Relaxed structures: Sr2Rh3Sn

In Sr2Rh3Sn, every Rh atom was replaced by Cu, Pt or Au. Each began in the structure of Sr2Rh3Sn, and the atoms and the lattice relaxed within its symmetry.

Sr2Rh3Sn (R-3m), relaxed in rev-vdW-DF2 (VASP):
{"group": "R-3m", "cell": {"a": 5.773, "c": 12.792}, "sites": [["Rh", "9d", 0, 0.5, 0.5], ["Sn", "3a", 0, 0, 0], ["Sr", "6c", 0, 0, 0.374]]}

Sr2Rh3Sn (R-3m), relaxed in vdW-DF2 (VASP):
{"group": "R-3m", "cell": {"a": 6.014, "c": 13.154}, "sites": [["Rh", "9d", 0, 0.5, 0.5], ["Sn", "3a", 0, 0, 0], ["Sr", "6c", 0, 0, 0.3724]]}

Sr2Rh3Sn (R-3m), relaxed in r2SCAN+D3(BJ)-ATM+SOC (our DFT code):
{"group": "R-3m", "cell": {"a": 5.766, "c": 12.723}, "sites": [["Rh", "9d", 0, 0.5, 0.5], ["Sn", "3a", 0, 0, 0], ["Sr", "6c", 0, 0, 0.3735]]}

Sr2Cu3Sn (R-3m), unstable to distortion according to a learned potential, relaxed in PBEsol (our DFT code):
{"group": "R-3m", "cell": {"a": 5.697, "c": 13.302}, "sites": [["Cu", "9d", 0, 0.5, 0.5], ["Sn", "3a", 0, 0, 0], ["Sr", "6c", 0, 0, 0.375]]}

Sr2Cu3Sn (R-3m), unstable to distortion according to a learned potential, relaxed in vdW-DF2 (VASP):
{"group": "R-3m", "cell": {"a": 5.98, "c": 14.132}, "sites": [["Cu", "9d", 0, 0.5, 0.5], ["Sn", "3a", 0, 0, 0], ["Sr", "6c", 0, 0, 0.3741]]}

Sr2Cu3Sn (R-3m), unstable to distortion according to a learned potential, relaxed in r2SCAN+D3(BJ)-ATM+SOC (our DFT code):
{"group": "R-3m", "cell": {"a": 5.727, "c": 13.382}, "sites": [["Cu", "9d", 0, 0.5, 0.5], ["Sn", "3a", 0, 0, 0], ["Sr", "6c", 0, 0, 0.3752]]}

Sr2Cu3Sn (R-3m), unstable to distortion according to a learned potential, relaxed in HSE06 (our DFT code):
{"group": "R-3m", "cell": {"a": 5.811, "c": 13.795}, "sites": [["Cu", "9d", 0, 0.5, 0.5], ["Sn", "3a", 0, 0, 0], ["Sr", "6c", 0, 0, 0.3745]]}

Sr2Pt3Sn (R-3m), relaxed in vdW-DF2 (VASP):
{"group": "R-3m", "cell": {"a": 6.06, "c": 13.63}, "sites": [["Pt", "9d", 0, 0.5, 0.5], ["Sn", "3a", 0, 0, 0], ["Sr", "6c", 0, 0, 0.3747]]}

Sr2Pt3Sn (R-3m), relaxed in r2SCAN+D3(BJ)-ATM+SOC (our DFT code):
{"group": "R-3m", "cell": {"a": 5.76, "c": 13.208}, "sites": [["Pt", "9d", 0, 0.5, 0.5], ["Sn", "3a", 0, 0, 0], ["Sr", "6c", 0, 0, 0.3775]]}

Sr2Au3Sn (R-3m), relaxed in PBEsol (our DFT code):
{"group": "R-3m", "cell": {"a": 5.932, "c": 13.792}, "sites": [["Au", "9d", 0, 0.5, 0.5], ["Sn", "3a", 0, 0, 0], ["Sr", "6c", 0, 0, 0.3745]]}

Sr2Au3Sn (R-3m), relaxed in rev-vdW-DF2 (VASP):
{"group": "R-3m", "cell": {"a": 6.004, "c": 13.879}, "sites": [["Au", "9d", 0, 0.5, 0.5], ["Sn", "3a", 0, 0, 0], ["Sr", "6c", 0, 0, 0.3741]]}

Sr2Au3Sn (R-3m), relaxed in vdW-DF2 (VASP):
{"group": "R-3m", "cell": {"a": 6.389, "c": 14.204}, "sites": [["Au", "9d", 0, 0.5, 0.5], ["Sn", "3a", 0, 0, 0], ["Sr", "6c", 0, 0, 0.3701]]}

Sr2Au3Sn (R-3m), relaxed in r2SCAN+D3(BJ)-ATM+SOC (our DFT code):
{"group": "R-3m", "cell": {"a": 5.958, "c": 13.789}, "sites": [["Au", "9d", 0, 0.5, 0.5], ["Sn", "3a", 0, 0, 0], ["Sr", "6c", 0, 0, 0.3746]]}

Sr2Au3Sn (R-3m), relaxed in HSE06 (our DFT code):
{"group": "R-3m", "cell": {"a": 5.988, "c": 14.128}, "sites": [["Au", "9d", 0, 0.5, 0.5], ["Sn", "3a", 0, 0, 0], ["Sr", "6c", 0, 0, 0.3741]]}

Sr2Pt3Sn (R-3m), held on the lattice of Sr2Rh3Sn, relaxed in r2SCAN (our DFT code):
{"group": "R-3m", "cell": {"a": 5.792, "c": 12.745}, "sites": [["Pt", "9d", 0, 0.5, 0.5], ["Sn", "3a", 0, 0, 0], ["Sr", "6c", 0, 0, 0.3763]]}

Sr2Pt3Sn (R-3m), held on the lattice of Sr2Rh3Sn, relaxed in PBEsol (our DFT code):
{"group": "R-3m", "cell": {"a": 5.718, "c": 12.711}, "sites": [["Pt", "9d", 0, 0.5, 0.5], ["Sn", "3a", 0, 0, 0], ["Sr", "6c", 0, 0, 0.3771]]}

Sr2Pt3Sn (R-3m), held on the lattice of Sr2Rh3Sn, relaxed in vdW-DF2 (VASP):
{"group": "R-3m", "cell": {"a": 6.014, "c": 13.154}, "sites": [["Pt", "9d", 0, 0.5, 0.5], ["Sn", "3a", 0, 0, 0], ["Sr", "6c", 0, 0, 0.3746]]}

Sr2Pt3Sn (R-3m), held on the lattice of Sr2Rh3Sn, relaxed in r2SCAN+D3(BJ)-ATM+SOC (our DFT code):
{"group": "R-3m", "cell": {"a": 5.766, "c": 12.723}, "sites": [["Pt", "9d", 0, 0.5, 0.5], ["Sn", "3a", 0, 0, 0], ["Sr", "6c", 0, 0, 0.3768]]}

Sr2Pt3Sn (R-3m), held on the lattice of Sr2Rh3Sn, relaxed in HSE06 (our DFT code):
{"group": "R-3m", "cell": {"a": 5.831, "c": 12.525}, "sites": [["Pt", "9d", 0, 0.5, 0.5], ["Sn", "3a", 0, 0, 0], ["Sr", "6c", 0, 0, 0.3753]]}
